Rb4AuICl2 (P2/m)

The starting structure is a calculated one from the Alexandria database (agm004836893).

Method
Structure relaxed by r2SCAN in our DFT code. Also run on that structure: the hybrid DD-RSH-CAM (our DFT code). Relaxed separately: PBEsol (our DFT code) and the machine-learned potential MACE-MPA-0.

Computing times, on virtual CPUs of a shared AMD EPYC server
Method | k-points | One run
r2SCAN (our DFT code) | 3×6×3 | 59 s on 1 CPU
PBEsol (our DFT code) | 3×6×3 | 36 s on 1 CPU
r2SCAN+SOC (our DFT code) | 3×6×3 | 71 s on 2 CPUs
HSE06 (VASP) | 2×3×2 | not given
DD-RSH-CAM (our DFT code) | 2×3×2 | 78 s on 1 CPU
HSE06+BSE (VASP) | 3×5×3 | not given
MACE-MPA-0 | n/a | under 1 s on 1 CPU
One run is the wall time to compute the 8-atom cell from scratch, at fixed geometry with those k-points, plus any analysis of its bands, orbitals and charges, which differs between methods. One run of DD-RSH-CAM (our DFT code) leaves out the run for its permittivity. The time of a method with +BSE in its name includes its semilocal bands and screening, but not the run whose gap it borrows.

Spin-orbit coupling is left out of the properties listed below, though the crystal holds I. The formation energy's elemental references include the I2 molecule. DD-RSH-CAM is a range-separated dielectric-dependent hybrid on PBE, with full exact exchange at short range and a share 1/ε∞ at long range. Its range is here the published mean, and isn't fitted. By the cell's electronic permittivity in r2SCAN, 1/ε∞ is 37.3%.

Structure
data_Rb4AuICl2
_symmetry_space_group_name_H-M 'P2/m'
_symmetry_Int_Tables_number 10
_cell_length_a 8.413
_cell_length_b 4.858
_cell_length_c 8.521
_cell_angle_alpha 90
_cell_angle_beta 109.23
_cell_angle_gamma 90
loop_
_atom_site_label
_atom_site_fract_x
_atom_site_fract_y
_atom_site_fract_z
Cl1 0 0.5 0.5
Cl2 0.5 0 0.5
Rb1 0.2354 0 0.7249
Rb2 0.2505 0.5 0.2699
I1 0.5 0.5 0
Au1 0 0 0

Properties
Band gap (eV): r2SCAN gives 3.58, PBEsol gives 3.24, DD-RSH-CAM gives 4.88
Formation energy (eV/atom): r2SCAN gives −1.626, PBEsol gives −1.405, MACE-MPA-0 gives −1.493
Volume per atom (Å³): r2SCAN gives 41.10, PBEsol gives 39.62, MACE-MPA-0 gives 41.77
Mean static permittivity: r2SCAN gives 5.3, PBEsol gives 5.9
Bulk modulus (GPa): PBEsol gives 13, MACE-MPA-0 gives 13
Harmonic-mean hole mass (m_e): r2SCAN gives 2.07
Mean electronic permittivity: r2SCAN gives 2.68, PBEsol gives 2.87
Shear modulus (GPa): PBEsol gives 7, MACE-MPA-0 gives 6

In r2SCAN the valence edge is mainly Au s; the conduction edge is mainly Rb s and Au p. Excitons were added by the Bethe-Salpeter equation (HSE06+BSE, in VASP), on PBEsol bands moved rigidly to the gap of HSE06. In tests, such excitons' binding energies lay up to 35% above those of published calculations. The ions are held still. In a polar crystal their screening weakens the real binding, at times severalfold if it is well under 1 eV. In HSE06+BSE, the lowest direct exciton's binding energy is 1.50 eV. The binding energy counts from the smallest direct gap, and that exciton is dark or weak.

Stability
At 0 K, r2SCAN finds no imaginary vibration at the zone centre.